Relaxed structures: Hf3Co7Ni2

One point defect at a time was put into Hf3Co7Ni2: Hf vacancy (20-fold site); Co-on-Hf antisite (20-fold site). The perfect cell has 36 atoms. Its lattice was held, and the atoms relaxed.

Hf3Co7Ni2 (C2/m), spin-polarized, relaxed in r2SCAN:
{"group": "C2/m", "cell": {"a": 8.17, "b": 4.717, "c": 8.575, "beta": 108.52}, "sites": [["Co", "2d", 0, 0.5, 0.5], ["Co", "4i", 0.0824, 0.5, 0.2464], ["Co", "8j", 0.168, 0.2496, 0.7536], ["Hf", "2a", 0, 0, 0], ["Hf", "4i", 0.1374, 0, 0.4122], ["Ni", "4i", 0.1668, 0.5, 0.0001]]}

Hf3Co7Ni2 (C2/m), spin-polarized, relaxed in PBEsol:
{"group": "C2/m", "cell": {"a": 8.163, "b": 4.713, "c": 8.294, "beta": 109.15}, "sites": [["Co", "2d", 0, 0.5, 0.5], ["Co", "4i", 0.085, 0.5, 0.2507], ["Co", "8j", 0.1671, 0.2478, 0.7493], ["Hf", "2a", 0, 0, 0], ["Hf", "4i", 0.1387, 0, 0.4162], ["Ni", "4i", 0.1659, 0.5, 0.9978]]}

A neutral Hf vacancy (20-fold site) in Hf3Co7Ni2 (C2/m), 36-atom cell, spin-polarized, relaxed in r2SCAN:
{"group": "C2/m", "cell": {"a": 8.17, "b": 14.15, "c": 8.575, "beta": 108.52}, "sites": [["Co", "2d", 0, 0.5, 0.5], ["Co", "4h", 0, 0.1681, 0.5], ["Co", "4i", 0.0805, 0.5, 0.2394], ["Co", "8j", 0.0826, 0.1691, 0.2484], ["Co", "8j", 0.1654, 0.4159, 0.7515], ["Co", "8j", 0.1696, 0.2507, 0.7581], ["Co", "8j", 0.1707, 0.0845, 0.7511], ["Hf", "4g", 0, 0.3341, 0], ["Hf", "4i", 0.1308, 0, 0.4019], ["Hf", "8j", 0.1394, 0.3347, 0.4144], ["Ni", "4i", 0.1844, 0.5, 0.9996], ["Ni", "8j", 0.1598, 0.1603, 0.9995]]}

A neutral Hf vacancy (20-fold site) in Hf3Co7Ni2 (C2/m), 36-atom cell, spin-polarized, relaxed in PBEsol:
{"group": "C2/m", "cell": {"a": 8.163, "b": 14.138, "c": 8.294, "beta": 109.15}, "sites": [["Co", "2d", 0, 0.5, 0.5], ["Co", "4h", 0, 0.169, 0.5], ["Co", "4i", 0.0819, 0.5, 0.2459], ["Co", "8j", 0.0868, 0.17, 0.2529], ["Co", "8j", 0.1629, 0.4143, 0.7476], ["Co", "8j", 0.1684, 0.2503, 0.7569], ["Co", "8j", 0.1707, 0.0837, 0.7451], ["Hf", "4g", 0, 0.3329, 0], ["Hf", "4i", 0.1315, 0, 0.4011], ["Hf", "8j", 0.1404, 0.3345, 0.418], ["Ni", "4i", 0.1777, 0.5, 0.9987], ["Ni", "8j", 0.1589, 0.1588, 0.9973]]}

A neutral Co-on-Hf antisite (20-fold site) in Hf3Co7Ni2 (C2/m), 36-atom cell, spin-polarized, relaxed in r2SCAN:
36
Lattice="0 -8.1695 0 -7.075 4.0848 0 2.3583 -1.3616 -8.1315" pbc="T T T"
Ni -2.46 -4.134 -8.09
Ni -4.727 -2.827 -8.087
Ni 0.083 -2.666 -8.087
Ni 0.085 -0.052 -8.09
Ni -4.727 0.109 -8.09
Ni -2.466 1.421 -8.086
Co 1.159 -7.467 -6.076
Co -2.348 -5.443 -6.075
Co -3.536 -3.38 -6.073
Co -1.194 -3.404 -6.135
Co 1.157 -3.421 -6.073
Co -4.726 -1.352 -6.135
Co -0.032 -1.359 -6.076
Co -3.537 0.666 -6.075
Co -1.184 0.681 -6.138
Hf -4.73 2.728 -4.819
Hf -0.01 -5.446 -4.75
Hf -2.366 -1.358 -4.75
Co -4.717 -2.699 -4.035
Co -0.024 -2.739 -4.035
Co -2.368 1.364 -4.037
Hf -2.381 -4.088 -3.337
Hf -4.727 0.017 -3.337
Hf 0.003 -0.005 -3.342
Co -1.19 -6.121 -1.983
Co -4.721 -4.084 -1.98
Co -5.903 -2.032 -1.981
Co -1.194 -2.046 -1.981
Co -2.371 0.002 -1.983
Co -5.901 2.041 -1.98
Co -0.013 -4.089 -1.944
Co -3.543 -2.033 -1.944
Co -3.554 2.049 -1.942
Co -0.011 0.003 -0.678
Hf -2.369 -4.082 -0.005
Hf -4.727 0.004 -0.005

A neutral Co-on-Hf antisite (20-fold site) in Hf3Co7Ni2 (C2/m), 36-atom cell, spin-polarized, relaxed in PBEsol:
36
Lattice="0 -8.1627 0 -7.0691 4.0814 0 2.3564 -1.3605 -7.8345" pbc="T T T"
Hf -0.01 -5.439 -7.827
Ni -2.465 -4.14 -7.821
Ni 2.35 -3.962 -7.821
Ni -4.723 -2.838 -7.779
Ni 0.094 -2.658 -7.779
Hf -2.366 -1.358 -7.827
Ni 0.08 -0.049 -7.813
Ni -2.464 1.42 -7.788
Co -1.189 -3.401 -5.898
Co -4.721 -1.355 -5.898
Co -1.189 0.684 -5.892
Co 1.138 -7.459 -5.817
Co -2.337 -5.421 -5.824
Co -3.51 -3.378 -5.821
Co 1.168 -3.438 -5.821
Co -0.043 -1.342 -5.817
Co -3.545 0.649 -5.824
Hf -4.727 2.727 -4.658
Hf -0.011 -5.443 -4.549
Hf -2.363 -1.354 -4.549
Co -4.708 -2.688 -3.888
Co -0.029 -2.746 -3.888
Co -2.367 1.364 -3.888
Hf -2.382 -4.087 -3.241
Hf -4.723 0.021 -3.241
Hf 0.005 -0.005 -3.234
Co -4.718 -4.09 -1.954
Co -5.888 2.045 -1.954
Co -1.178 -6.113 -1.94
Co -0.014 -4.088 -1.888
Co -5.909 -2.025 -1.941
Co -3.538 -2.029 -1.888
Co -1.203 -2.037 -1.941
Co -2.366 -0.009 -1.94
Co -3.552 2.048 -1.901
Co -0.014 0.006 -0.573
